TaNb2V3N6 (P-6)

This crystal was modelled from TaVN2 (P-6; itself made from TaN by substitution) by replacing 66.7% of the Ta by Nb in an ordered pattern.

How was it computed?
The geometry is from PBEsol (VASP, 520 eV cutoff) under symmetry constraints. Values from the machine-learned potential PET-OMat-S follow a separate relaxation.

Computing times, on virtual CPUs of a shared server
Method | k-points | One run
PBEsol (VASP) | 7×7×5 | 3 min on 1 CPU
PET-OMat-S | n/a | under 1 s on 1 CPU
One run is the wall time to compute the 12-atom cell from scratch, at fixed geometry with those k-points, plus any analysis of its bands, orbitals and charges, which differs between methods.

The density of states is a broadened average over interpolated bands, and can be 20% or more from the value at the Fermi level itself.

Where are the atoms?
data_TaNb2V3N6
_symmetry_space_group_name_H-M 'P-6'
_symmetry_Int_Tables_number 174
_cell_length_a 5.039
_cell_length_b 5.039
_cell_length_c 5.628
_cell_angle_alpha 90
_cell_angle_beta 90
_cell_angle_gamma 120
loop_
_atom_site_label
_atom_site_fract_x
_atom_site_fract_y
_atom_site_fract_z
N1 0.3783 0.0044 0.2457
V1 0 0 0.2531
V2 0.6667 0.3333 0
Nb1 0.3333 0.6667 0
Ta1 0.3333 0.6667 0.5
Nb2 0.6667 0.3333 0.5

What does the calculation predict?
Property | PBEsol | PET-OMat-S
Formation energy (eV/atom) | −1.279 | −1.052
Volume per atom (Å³) | 10.31 | 10.66
Bulk modulus (GPa) | n/a | 297
Density of states within 0.4 eV of E_F (states/eV per atom) | 0.25 | n/a

It has no band gap in PBEsol, and the states at the Fermi level are mainly V d.

What is known of its stability?
At 0 K, PET-OMat-S finds no imaginary vibration in a supercell of 48 atoms. Its PBEsol energy of mixing from TaVN2 and NbVN2 in the P-6 structure is +4 meV/atom.